Relaxed structures: HfVF6

The amount of Cl in HfVF6 was varied, by putting it in place of one F atom in cells of 32 and 8 atoms. In each cell the atoms and the lattice relaxed.

HfVF6 (Fm-3m), spin-polarized, relaxed in optB88-vdW (SIESTA):
{"group": "Fm-3m", "cell": {"a": 8.14}, "sites": [["F", "24e", 0, 0, 0.2471], ["Hf", "4a", 0, 0, 0], ["V", "4b", 0, 0, 0.5]]}

Cl substituting for F in HfVF6 (Fm-3m), 4.17% Cl, spin-polarized, relaxed in HSE06 (our DFT code):
32
Lattice="-8.1946 -0.0023 0.0023 -0.0022 0.0845 8.1007 0.0022 8.1007 0.0845" pbc="T T T"
Hf -4.077 4.078 0.047
F -6.191 8.077 0.1
F -2.086 4.021 0.35
F -4.037 0.02 2.022
F -0.059 0.024 1.955
F -4.307 4.048 2.043
F -7.909 4.074 2.129
F -2.044 4.476 3.701
F -6.082 0.232 3.938
V -0.011 0.047 4.008
F -3.674 1.998 3.995
F -0.502 2.115 3.986
V -4 4.073 4.105
Hf -0.144 4.094 4.083
F -7.909 6.049 4.103
F -4.307 6.135 4.13
Hf -4.077 8.13 4.099
F -2.086 7.828 4.157
Cl -6.153 3.32 4.857
F -4.16 0.092 6.005
F -8.144 0.099 6.067
F -0.502 4.192 6.062
F -3.674 4.182 6.179
F -6.082 4.239 7.946
F -2.006 0.171 8.006
V -4.102 0.112 8.065
Hf -0.003 0.117 8.06
F -8.144 2.111 8.079
F -4.16 2.172 8.086
V -0.011 4.169 8.13
F -4.037 6.155 8.157
F -0.059 6.222 8.154

Cl substituting for F in HfVF6 (Fm-3m), 4.17% Cl, spin-polarized, relaxed in PBEsol (our DFT code):
32
Lattice="-8.1034 -0.0044 0.0044 -0.0042 0.084 8.0249 0.0042 8.0249 0.084" pbc="T T T"
Hf -4.033 4.04 0.048
F -2.041 4.009 0.345
F -4.023 0.019 1.984
F -0.035 0.024 1.953
F -4.262 4.003 2.044
F -7.819 4.036 2.086
F -2.04 4.42 3.681
F -6.041 0.229 3.928
F -0.483 2.074 3.947
V -0.011 0.049 3.97
F -3.627 1.998 3.952
Hf -0.127 4.057 4.044
V -3.973 4.029 4.072
F -7.819 6.015 4.065
F -4.262 6.058 4.099
F -2.041 7.756 4.093
Hf -4.033 8.054 4.061
Cl -6.065 3.271 4.83
F -8.082 0.096 5.993
F -4.09 0.094 5.968
F -0.483 4.155 6.028
F -3.627 4.15 6.104
F -6.041 4.173 7.872
F -6.107 0.085 8.016
V -4.059 0.113 7.988
F -2.012 0.146 7.955
Hf -0.007 0.118 7.983
F -8.082 2.109 8.005
F -4.09 2.134 8.007
V -0.011 4.132 8.052
F -4.023 6.117 8.082
F -0.035 6.148 8.077

Cl substituting for F in HfVF6 (Fm-3m), 4.17% Cl, spin-polarized, relaxed in r2SCAN (our DFT code):
32
Lattice="-8.0251 -0.0018 0.0018 -0.0017 0.1844 8.0025 0.0017 8.0025 0.1844" pbc="T T T"
Hf -3.993 4.037 0.101
F -6.057 7.775 0.404
F -2.033 3.767 0.475
F -3.728 0.046 1.983
F -4.304 4.018 2.084
F -7.661 4.056 2.15
F -0.283 8.042 2.115
F -2.005 4.534 3.646
F -5.966 0.339 3.665
V -0.011 0.094 3.953
F -3.525 2.029 3.962
F -0.556 2.127 3.96
V -3.934 4.063 4.117
Hf -0.126 4.089 4.09
F -7.661 6.029 4.123
Hf -3.993 8.078 4.142
F -4.304 6.095 4.161
F -2.033 7.705 4.412
Cl -6.028 3.222 4.958
F -4.29 0.169 5.928
F -7.759 0.178 5.981
F -0.556 4.22 6.052
F -3.525 4.218 6.15
F -1.974 0.494 7.686
F -5.966 4.514 7.84
V -4.014 0.221 7.958
Hf -0.004 0.223 7.957
F -7.759 2.198 8.001
F -4.29 2.252 8.011
V -0.011 4.226 8.085
F -3.728 6.197 8.133
F -0.285 6.249 8.139

Cl substituting for F in HfVF6 (Fm-3m), 4.17% Cl, spin-polarized, relaxed in optB88-vdW (SIESTA):
32
Lattice="-7.7963 -0.0223 0.0223 -0.0218 0.4015 7.8925 0.0218 7.8925 0.4015" pbc="T T T"
F -4.362 2.028 0.118
Hf -3.872 3.975 0.229
F -0.475 5.976 0.319
F -1.963 3.496 0.718
F -5.865 7.449 0.837
F -3.411 0.09 1.963
F -4.339 4.003 2.189
F -7.279 4.056 2.237
F -0.475 7.967 2.31
F -5.811 0.574 3.401
F -1.951 4.702 3.585
V -0.016 0.205 3.898
F -3.336 2.102 3.961
F -0.62 2.21 3.958
Hf -0.094 4.156 4.13
V -3.843 4.102 4.184
F -7.279 6.049 4.23
F -4.339 6.097 4.283
Hf -3.872 8.057 4.311
F -1.963 7.568 4.791
Cl -5.856 3.153 5.133
F -7.359 0.311 5.922
F -0.62 4.328 6.077
F -3.336 4.326 6.184
F -4.362 8.168 6.258
F -1.94 0.914 7.372
F -5.811 4.885 7.713
V -3.921 0.427 7.859
Hf -0.031 0.434 7.852
F -7.359 2.364 7.975
V -0.016 4.388 8.082
F -3.411 6.323 8.196

Cl substituting for F in HfVF6 (Fm-3m), 16.7% Cl, spin-polarized, relaxed in HSE06 (our DFT code):
8
Lattice="-0.009 3.9092 3.9088 4.3401 -0.1038 4.0025 4.3413 4.0044 -0.1052" pbc="T T T"
F 4.698 4.051 1.885
Cl 2.147 3.333 3.324
F 3.939 5.986 3.935
F 4.694 1.888 4.049
V 4.431 3.962 3.958
Hf 8.516 3.961 3.956
F 6.552 4.2 4.197
F 3.934 3.939 5.982

Cl substituting for F in HfVF6 (Fm-3m), 16.7% Cl, spin-polarized, relaxed in PBEsol (our DFT code):
8
Lattice="0.0005 3.826 3.8261 4.2405 -0.1292 3.9559 4.2428 3.9582 -0.1317" pbc="T T T"
F 4.643 3.996 1.853
Cl 2.125 3.204 3.201
F 3.82 5.865 3.834
V 4.312 3.882 3.878
Hf 8.328 3.895 3.888
F 4.641 1.858 3.999
F 6.369 4.16 4.154
F 3.818 3.845 5.861

Cl substituting for F in HfVF6 (Fm-3m), 16.7% Cl, spin-polarized, relaxed in r2SCAN (our DFT code):
8
Lattice="-0.0067 3.7855 3.7853 4.2274 -0.1784 3.9562 4.226 3.9552 -0.1772" pbc="T T T"
F 4.673 3.984 1.797
Cl 2.095 3.096 3.095
V 4.301 3.839 3.838
Hf 8.306 3.843 3.843
F 3.74 5.833 3.776
F 4.674 1.798 3.98
F 6.367 4.16 4.159
F 3.741 3.775 5.832

Cl substituting for F in HfVF6 (Fm-3m), 16.7% Cl, spin-polarized, relaxed in optB88-vdW (SIESTA):
8
Lattice="0.0049 3.648 3.6473 4.1017 -0.2751 3.9279 4.1002 3.9272 -0.2738" pbc="T T T"
F 4.659 3.904 1.687
Cl 2.043 2.846 2.841
F 3.522 5.682 3.567
V 4.156 3.708 3.707
Hf 8.08 3.722 3.722
F 4.658 1.689 3.896
F 6.171 4.17 4.17
F 3.52 3.562 5.68
